Relaxed structures from a DFT study of InGaZnO4 (R3m) with Sn on 6.25% of the Zn sites (7.7×10²⁰ cm⁻³); crystal with Ga and Zn in separate layers, periodic array of neutral dopants, at the undoped r2SCAN lattice

They can include metastable forms, forms that only their symmetry keeps from distorting, and reference structures, such as a clean host or a free molecule. Many lattices were held, and may come from another functional.

A doped cell (16 Ga, 16 In, 64 O, 1 Sn and 15 Zn atoms), relaxed in r2SCAN on the undoped crystal's lattice:
112
Lattice="-6.6213 3.8228 8.5883 6.6213 3.8228 8.5883 0 7.6456 -8.5883" pbc="T T T"
O 0 7.651 -6.067
O 0 3.821 -4.118
O -1.657 6.691 -4.118
O 1.657 6.691 -4.118
O -3.306 9.566 -4.109
O 0 9.592 -4.119
O 3.306 9.566 -4.109
In 0 7.677 -3.108
O 0 5.734 -2.019
O -1.648 8.593 -1.991
O 1.648 8.593 -1.991
Sn 0 5.734 0.019
Zn -1.709 8.654 -0.035
Zn 1.709 8.654 -0.035
Zn 0 11.47 0.012
O 0 1.906 0.548
O -1.707 4.749 0.543
O 1.707 4.749 0.543
O -3.315 7.648 0.548
O 3.315 7.648 0.548
O 0 7.706 0.543
O -4.969 10.511 0.552
O -1.662 10.525 0.558
O 1.662 10.525 0.558
O 4.969 10.511 0.552
O 0 5.734 2.36
Ga 0 1.917 2.519
O -1.66 2.871 2.494
O 1.66 2.871 2.494
O -3.31 5.728 2.494
O 3.31 5.728 2.494
Ga -3.306 7.643 2.519
Ga 3.306 7.643 2.519
O -4.961 8.598 2.521
O -1.65 8.604 2.494
O 1.65 8.604 2.494
O 4.961 8.598 2.521
Ga -4.965 10.513 2.517
Ga -1.656 10.519 2.531
Ga 1.656 10.519 2.531
Ga 4.965 10.513 2.517
O -3.311 11.468 2.515
O 0 11.47 2.503
O 3.311 11.468 2.515
Ga -1.688 4.76 2.595
Ga 1.688 4.76 2.595
Ga 0 7.683 2.595
O -4.956 4.778 4.48
O -1.626 4.796 4.502
O 1.626 4.796 4.502
O 4.956 4.778 4.48
O -3.281 7.628 4.469
O 0 7.611 4.502
O 3.281 7.628 4.469
O -1.65 10.505 4.48
O 1.65 10.505 4.48
O 0 13.38 4.478
In -4.939 8.586 5.48
In 4.939 8.586 5.48
In -3.307 11.47 5.541
In 0 11.47 5.548
In 3.307 11.47 5.541
In -1.657 2.868 5.567
In 1.657 2.868 5.567
In -3.31 5.732 5.567
In 0 5.734 5.642
In 3.31 5.732 5.567
In -1.653 8.602 5.567
In 1.653 8.602 5.567
O -3.311 3.822 6.612
O 0 3.809 6.633
O 3.311 3.822 6.612
O -4.969 6.7 6.598
O -1.667 6.697 6.633
O 1.667 6.697 6.633
O 4.969 6.7 6.598
O -3.321 9.555 6.598
O 0 9.558 6.612
O 3.321 9.555 6.598
O -1.656 12.423 6.606
O 1.656 12.423 6.606
Zn -3.315 3.82 8.578
Zn 3.315 3.82 8.578
Zn -4.947 6.617 8.553
Zn 4.947 6.617 8.553
Zn -1.654 6.689 8.601
Zn 1.654 6.689 8.601
Zn -3.238 9.577 8.553
Zn 0 9.562 8.578
Zn 3.238 9.577 8.553
Zn -1.645 12.43 8.569
Zn 1.645 12.43 8.569
Zn 0 15.28 8.569
O -3.304 5.723 9.147
O 0 5.734 9.144
O 3.304 5.723 9.147
O -1.642 8.601 9.147
O 1.642 8.601 9.147
O 0 11.472 9.14
Ga -3.305 5.73 11.12
Ga 0 5.734 11.117
Ga 3.305 5.73 11.12
O -1.654 6.689 11.092
O 1.654 6.689 11.092
Ga -1.649 8.599 11.12
Ga 1.649 8.599 11.12
O 0 9.557 11.103
Ga 0 11.467 11.105
In -1.654 6.689 14.137
In 1.654 6.689 14.137
In 0 9.553 14.129
O 0 7.647 15.194
